Relaxed structures: NbNi4Ga

Biaxial strain was applied to NbNi4Ga in the (010) plane. Positive strain is tensile. Indices refer to the conventional cell of the ordered crystal (C2/m). The atoms and the rest of the lattice relaxed, so that the only stress is the imposed one.

NbNi4Ga (C2/m), relaxed in PBEsol:
{"group": "C2/m", "cell": {"a": 8.234, "b": 3.449, "c": 5.377, "beta": 108.87}, "sites": [["Ga", "2c", 0, 0, 0.5], ["Nb", "2a", 0, 0, 0], ["Ni", "4i", 0.1644, 0.5, 0.3379], ["Ni", "4i", 0.169, 0.5, 0.8355]]}

NbNi4Ga (C2/m), relaxed in HSE06 (doubtful: it relaxed to a cell whose proportions differ from the given one's by over 8%):
{"group": "C2/m", "cell": {"a": 8.422, "b": 3.252, "c": 5.7, "beta": 110.68}, "sites": [["Ga", "2c", 0, 0, 0.5], ["Nb", "2a", 0, 0, 0], ["Ni", "4i", 0.1617, 0.5, 0.3348], ["Ni", "4i", 0.1682, 0.5, 0.8338]]}

NbNi4Ga (C2/m), -2% biaxial strain in the (010) plane, relaxed in r2SCAN:
{"group": "C2/m", "cell": {"a": 8.105, "b": 3.548, "c": 5.302, "beta": 108.93}, "sites": [["Ga", "2c", 0, 0, 0.5], ["Nb", "2a", 0, 0, 0], ["Ni", "4i", 0.1664, 0.5, 0.3385], ["Ni", "4i", 0.1679, 0.5, 0.8358]]}

NbNi4Ga (C2/m), -2% biaxial strain in the (010) plane, relaxed in PBEsol:
{"group": "C2/m", "cell": {"a": 8.069, "b": 3.546, "c": 5.269, "beta": 108.88}, "sites": [["Ga", "2c", 0, 0, 0.5], ["Nb", "2a", 0, 0, 0], ["Ni", "4i", 0.1663, 0.5, 0.3379], ["Ni", "4i", 0.1681, 0.5, 0.8361]]}

NbNi4Ga (C2/m), -2% biaxial strain in the (010) plane, relaxed in HSE06 (doubtful: it relaxed to a cell whose proportions differ from the given one's by over 8%):
{"group": "C2/m", "cell": {"a": 8.255, "b": 3.36, "c": 5.587, "beta": 110.67}, "sites": [["Ga", "2c", 0, 0, 0.5], ["Nb", "2a", 0, 0, 0], ["Ni", "4i", 0.1633, 0.5, 0.3358], ["Ni", "4i", 0.1678, 0.5, 0.8355]]}

NbNi4Ga (C2/m), -1% biaxial strain in the (010) plane, relaxed in r2SCAN:
{"group": "C2/m", "cell": {"a": 8.188, "b": 3.499, "c": 5.356, "beta": 108.93}, "sites": [["Ga", "2c", 0, 0, 0.5], ["Nb", "2a", 0, 0, 0], ["Ni", "4i", 0.1654, 0.5, 0.3385], ["Ni", "4i", 0.1683, 0.5, 0.8356]]}

NbNi4Ga (C2/m), -1% biaxial strain in the (010) plane, relaxed in PBEsol:
{"group": "C2/m", "cell": {"a": 8.151, "b": 3.497, "c": 5.323, "beta": 108.88}, "sites": [["Ga", "2c", 0, 0, 0.5], ["Nb", "2a", 0, 0, 0], ["Ni", "4i", 0.1654, 0.5, 0.3379], ["Ni", "4i", 0.1685, 0.5, 0.8359]]}

NbNi4Ga (C2/m), -1% biaxial strain in the (010) plane, relaxed in HSE06 (doubtful: it relaxed to a cell whose proportions differ from the given one's by over 8%):
{"group": "C2/m", "cell": {"a": 8.339, "b": 3.303, "c": 5.644, "beta": 110.67}, "sites": [["Ga", "2c", 0, 0, 0.5], ["Nb", "2a", 0, 0, 0], ["Ni", "4i", 0.1626, 0.5, 0.3353], ["Ni", "4i", 0.168, 0.5, 0.8346]]}

NbNi4Ga (C2/m), +1% biaxial strain in the (010) plane, relaxed in r2SCAN:
{"group": "C2/m", "cell": {"a": 8.353, "b": 3.399, "c": 5.465, "beta": 108.93}, "sites": [["Ga", "2c", 0, 0, 0.5], ["Nb", "2a", 0, 0, 0], ["Ni", "4i", 0.1635, 0.5, 0.3385], ["Ni", "4i", 0.1691, 0.5, 0.8344]]}

NbNi4Ga (C2/m), +1% biaxial strain in the (010) plane, relaxed in PBEsol:
{"group": "C2/m", "cell": {"a": 8.316, "b": 3.399, "c": 5.431, "beta": 108.88}, "sites": [["Ga", "2c", 0, 0, 0.5], ["Nb", "2a", 0, 0, 0], ["Ni", "4i", 0.1635, 0.5, 0.338], ["Ni", "4i", 0.1694, 0.5, 0.8349]]}

NbNi4Ga (C2/m), +1% biaxial strain in the (010) plane, relaxed in HSE06 (doubtful: it relaxed to a cell whose proportions differ from the given one's by over 8%):
{"group": "C2/m", "cell": {"a": 8.507, "b": 3.201, "c": 5.758, "beta": 110.67}, "sites": [["Ga", "2c", 0, 0, 0.5], ["Nb", "2a", 0, 0, 0], ["Ni", "4i", 0.1607, 0.5, 0.3346], ["Ni", "4i", 0.1684, 0.5, 0.833]]}

NbNi4Ga (C2/m), +2% biaxial strain in the (010) plane, relaxed in r2SCAN:
{"group": "C2/m", "cell": {"a": 8.436, "b": 3.347, "c": 5.519, "beta": 108.93}, "sites": [["Ga", "2c", 0, 0, 0.5], ["Nb", "2a", 0, 0, 0], ["Ni", "4i", 0.1625, 0.5, 0.3385], ["Ni", "4i", 0.1696, 0.5, 0.8335]]}

NbNi4Ga (C2/m), +2% biaxial strain in the (010) plane, relaxed in PBEsol:
{"group": "C2/m", "cell": {"a": 8.398, "b": 3.348, "c": 5.484, "beta": 108.88}, "sites": [["Ga", "2c", 0, 0, 0.5], ["Nb", "2a", 0, 0, 0], ["Ni", "4i", 0.1625, 0.5, 0.3381], ["Ni", "4i", 0.1698, 0.5, 0.834]]}

NbNi4Ga (C2/m), +2% biaxial strain in the (010) plane, relaxed in HSE06 (doubtful: it relaxed to a cell whose proportions differ from the given one's by over 8%):
{"group": "C2/m", "cell": {"a": 8.592, "b": 3.15, "c": 5.815, "beta": 110.67}, "sites": [["Ga", "2c", 0, 0, 0.5], ["Nb", "2a", 0, 0, 0], ["Ni", "4i", 0.1595, 0.5, 0.3344], ["Ni", "4i", 0.1686, 0.5, 0.8322]]}

NbNi4Ga (C2/m), +2% biaxial strain in the (010) plane, other dimensions held, relaxed in r2SCAN:
{"group": "C2/m", "cell": {"a": 8.436, "b": 3.451, "c": 5.519, "beta": 108.93}, "sites": [["Ga", "2c", 0, 0, 0.5], ["Nb", "2a", 0, 0, 0], ["Ni", "4i", 0.1629, 0.5, 0.3368], ["Ni", "4i", 0.1688, 0.5, 0.8363]]}

NbNi4Ga (C2/m), +2% biaxial strain in the (010) plane, other dimensions held, relaxed in PBEsol:
{"group": "C2/m", "cell": {"a": 8.398, "b": 3.449, "c": 5.484, "beta": 108.88}, "sites": [["Ga", "2c", 0, 0, 0.5], ["Nb", "2a", 0, 0, 0], ["Ni", "4i", 0.1629, 0.5, 0.3364], ["Ni", "4i", 0.1692, 0.5, 0.8366]]}

NbNi4Ga (C2/m), +2% biaxial strain in the (010) plane, other dimensions held, relaxed in HSE06 (doubtful: it relaxed to a cell whose proportions differ from the given one's by over 8%):
{"group": "C2/m", "cell": {"a": 8.592, "b": 3.25, "c": 5.815, "beta": 110.67}, "sites": [["Ga", "2c", 0, 0, 0.5], ["Nb", "2a", 0, 0, 0], ["Ni", "4i", 0.1601, 0.5, 0.3322], ["Ni", "4i", 0.1678, 0.5, 0.8348]]}
